Crystal record: Cu5Rh7 (P3m1)

This crystal was built from Ru5Co7 (P3m1; itself made from Co by substitution) by replacing Ru by Cu, then replacing Co by Rh.

We optimised the atoms and lattice with plane-wave PBEsol in VASP, keeping the symmetry. For comparison we relaxed it with the machine-learned potential PET-OMat-S and r2SCAN (GPAW).

Computing times, on virtual CPUs of a shared Intel Xeon server
Method | k-points | One run
PBEsol (VASP) | 14×14×1 | not given
r2SCAN (GPAW) | 14×14×1 | 6.3 min on 8 CPUs
PET-OMat-S | n/a | under 1 s on 1 CPU
PBEsol+DMFT (w2dynamics) | 14×14×2 | not given
One run is the wall time to compute the 12-atom cell from scratch, at fixed geometry with those k-points, plus any analysis of its bands, orbitals and charges, which differs between methods. DMFT's k-points and times are for primitive cells, which can have fewer atoms, and one run covers its bands and all the iterations of its loop.

The density of states is a broadened average over interpolated bands, and can be 20% or more from the value at the Fermi level itself.

Trigonal, P3m1 (No. 156), with a = 2.641 Å, c = 25.505 Å
Rh 1a (0, 0, 0.0359), 1b (1/3, 2/3, 0.1213), 1a (0, 0, 0.2074), 1b (1/3, 2/3, 0.2938), 1a (0, 0, 0.3791), 1a (0, 0, 0.5461), 1b (1/3, 2/3, 0.7907)
Cu 1b (1/3, 2/3, 0.4629), 1b (1/3, 2/3, 0.6292), 1a (0, 0, 0.7075), 1a (0, 0, 0.8739), 1b (1/3, 2/3, 0.9522)

Property | PBEsol | PET-OMat-S | r2SCAN
Formation energy (eV/atom) | 0.073 | 0.065 | 0.067
Volume per atom (Å³) | 12.84 | 13.35 | 13.19
Bulk modulus (GPa) | n/a | 192 | n/a
Density of states within 0.4 eV of E_F (states/eV per atom) | 1.19 | n/a | 1.20

It has no band gap in PBEsol, and the states at the Fermi level are mainly Rh d. Dynamical mean-field theory (PBEsol+DMFT in w2dynamics; U = 4.5 eV and J = 0.67 eV on Rh d) describes the paramagnet at 600 K. Such results depend on U and J. The paramagnet is a Fermi liquid. It has a mass enhancement of 1.3 and no large unscreened d moment.

At 0 K, PET-OMat-S finds no imaginary vibration at the zone centre. In PBEsol it is unstable against its elements.